Relaxed structures: In2PAs

In In2PAs, every P atom was replaced by N or Sb. Each began in the structure of In2PAs, and the atoms and the lattice relaxed within its symmetry.

In2PAs (P3m1), relaxed in RPBE (SIESTA):
{"group": "P3m1", "cell": {"a": 4.344, "c": 14.266}, "sites": [["As", "1a", 0, 0, 0.0666], ["As", "1c", "2/3", "1/3", 0.8093], ["In", "1a", 0, 0, 0.2572], ["In", "1a", 0, 0, 0.7423], ["In", "1c", "2/3", "1/3", 0.4998], ["In", "1c", "2/3", "1/3", 0.9997], ["P", "1a", 0, 0, 0.5584], ["P", "1c", "2/3", "1/3", 0.3157]]}

In2NAs (P3m1), relaxed in PBE (VASP):
{"group": "P3m1", "cell": {"a": 3.953, "c": 13.14}, "sites": [["As", "1a", 0, 0, 0.087], ["As", "1c", "2/3", "1/3", 0.7962], ["In", "1a", 0, 0, 0.2934], ["In", "1a", 0, 0, 0.7053], ["In", "1c", "2/3", "1/3", 0.4988], ["In", "1c", "2/3", "1/3", 0.9972], ["N", "1a", 0, 0, 0.5384], ["N", "1c", "2/3", "1/3", 0.3328]]}

In2SbAs (P3m1), relaxed in PBE (VASP):
{"group": "P3m1", "cell": {"a": 4.528, "c": 14.871}, "sites": [["As", "1a", 0, 0, 0.0548], ["As", "1c", "2/3", "1/3", 0.8184], ["In", "1a", 0, 0, 0.2352], ["In", "1a", 0, 0, 0.7643], ["In", "1c", "2/3", "1/3", 0.0001], ["In", "1c", "2/3", "1/3", 0.4992], ["Sb", "1a", 0, 0, 0.5702], ["Sb", "1c", "2/3", "1/3", 0.3068]]}

In2SbAs (P3m1), relaxed in PBEsol (GPAW):
{"group": "P3m1", "cell": {"a": 4.439, "c": 14.581}, "sites": [["As", "1a", 0, 0, 0.0545], ["As", "1c", "2/3", "1/3", 0.8182], ["In", "1a", 0, 0, 0.2351], ["In", "1a", 0, 0, 0.7644], ["In", "1c", "2/3", "1/3", 0.0001], ["In", "1c", "2/3", "1/3", 0.4991], ["Sb", "1a", 0, 0, 0.5705], ["Sb", "1c", "2/3", "1/3", 0.307]]}

In2SbAs (P3m1), relaxed in r2SCAN (GPAW):
{"group": "P3m1", "cell": {"a": 4.458, "c": 14.683}, "sites": [["As", "1a", 0, 0, 0.0553], ["As", "1c", "2/3", "1/3", 0.8188], ["In", "1a", 0, 0, 0.2356], ["In", "1a", 0, 0, 0.7634], ["In", "1c", "2/3", "1/3", 0.499], ["In", "1c", "2/3", "1/3", 0.9999], ["Sb", "1a", 0, 0, 0.5701], ["Sb", "1c", "2/3", "1/3", 0.307]]}

In2SbAs (P3m1), relaxed in RPBE (SIESTA):
{"group": "P3m1", "cell": {"a": 4.592, "c": 15.086}, "sites": [["As", "1a", 0, 0, 0.0555], ["As", "1c", "2/3", "1/3", 0.8186], ["In", "1a", 0, 0, 0.236], ["In", "1a", 0, 0, 0.7633], ["In", "1c", "2/3", "1/3", 0.0001], ["In", "1c", "2/3", "1/3", 0.4991], ["Sb", "1a", 0, 0, 0.5696], ["Sb", "1c", "2/3", "1/3", 0.3068]]}
